Relaxed structures: KO3Cl

The outermost plane of O on both faces of a (010) film of KO3Cl was replaced by S or Se. The film has 20 atoms in its cell. They relaxed, at the in-plane lattice that an earlier step gave it.

A (010) film of KO3Cl, about 11 Å thick, relaxed in PBEsol (VASP):
20
Lattice="4.6317 0.0089 0 -2.2883 6.6403 0 0 0 23.8003" pbc="T T F"
O -0.793 2.605 6.591
Cl -0.374 1.48 7.463
O 3.043 0.668 7.773
K 0.044 4.771 7.946
O 0.051 2.091 8.781
O 2.326 4.618 9.355
K 2.308 1.937 10.389
Cl 2.522 5.496 10.562
O -0.667 5.884 10.557
O 2.315 4.625 11.759
O 0.028 2.025 12.042
O 3.01 0.765 13.243
Cl -0.178 1.153 13.238
K 0.035 4.712 13.411
O 0.018 2.031 14.445
O 2.293 4.558 15.02
K 2.3 1.878 15.854
O -0.699 5.981 16.027
Cl 2.717 5.169 16.338
O 3.136 4.044 17.21

A (010) film of KO3Cl, about 11 Å thick, relaxed in LDA (SIESTA):
20
Lattice="4.6317 0.0089 0 -2.2883 6.6403 0 0 0 23.8003" pbc="T T F"
O 3.73 2.585 6.921
Cl -0.36 1.464 7.781
O 3.105 0.588 8.198
K 0.069 4.727 8.178
O 0.142 2.122 9.072
O 2.359 4.556 9.411
K 2.353 1.913 10.526
Cl 2.512 5.479 10.618
O -0.654 5.878 10.653
O 2.266 4.618 11.838
O 0.077 2.031 11.963
O 2.997 0.771 13.147
Cl -0.169 1.17 13.182
K -0.01 4.736 13.274
O -0.016 2.094 14.39
O 2.202 4.527 14.729
K 2.274 1.922 15.622
O -0.762 6.062 15.602
Cl 2.703 5.185 16.019
O -1.387 4.065 16.88

A (010) film of KO3Cl, about 11 Å thick, with S for the outermost O, relaxed in PBEsol (VASP):
20
Lattice="4.6317 0.0089 0 -2.2883 6.6403 0 0 0 23.6139" pbc="T T F"
S 3.32 2.645 6.03
Cl -0.439 1.384 7.302
O 3.125 0.477 7.855
K 0.063 4.703 7.891
O 0.095 2.153 8.503
O 2.336 4.515 9.357
K 2.312 1.883 10.27
Cl 2.514 5.448 10.522
O -0.68 5.857 10.503
O 2.317 4.631 11.759
O 0.027 2.018 11.855
O 3.023 0.792 13.111
Cl -0.17 1.201 13.092
K 0.031 4.767 13.344
O 0.008 2.134 14.257
O 2.248 4.497 15.111
K 2.28 1.946 15.723
O -0.781 6.173 15.758
Cl 2.782 5.265 16.311
S -0.977 4.004 17.584

A (010) film of KO3Cl, about 11 Å thick, with S for the outermost O, relaxed in LDA (SIESTA):
20
Lattice="4.6317 0.0089 0 -2.2883 6.6403 0 0 0 23.6139" pbc="T T F"
S 3.162 2.56 6.478
Cl -0.308 1.422 7.658
K -0.002 4.766 8.131
O 3.443 0.347 8.301
O 0.216 2.281 8.827
O 2.301 4.449 9.434
K 2.368 1.87 10.394
Cl 2.45 5.43 10.592
O -0.728 5.883 10.571
O 0.074 2.031 11.755
O 2.269 4.618 11.858
O 3.072 0.766 13.043
Cl -0.107 1.22 13.022
K -0.025 4.779 13.219
O 0.042 2.2 14.18
O 2.127 4.369 14.787
O -1.099 6.302 15.313
K 2.345 1.884 15.483
Cl 2.651 5.227 15.955
S -0.818 4.089 17.136

A (010) film of KO3Cl, about 11 Å thick, with Se for the outermost O, relaxed in PBEsol (VASP):
20
Lattice="4.6317 0.0089 0 -2.2883 6.6403 0 0 0 23.6139" pbc="T T F"
Se 2.927 2.887 5.932
Cl 3.886 1.428 7.256
O 2.796 0.531 7.793
K 0.247 4.626 7.805
O -0.129 2.111 8.461
O 2.454 4.543 9.334
K 2.24 1.911 10.306
Cl 2.611 5.45 10.522
O -0.582 5.845 10.554
O 2.369 4.609 11.737
O -0.026 2.04 11.876
O 2.925 0.805 13.06
Cl -0.267 1.199 13.092
K 0.103 4.738 13.308
O -0.111 2.106 14.28
O 2.472 4.538 15.153
K 2.096 2.023 15.809
O -0.453 6.118 15.821
Cl -1.543 5.221 16.358
Se -0.584 3.762 17.681
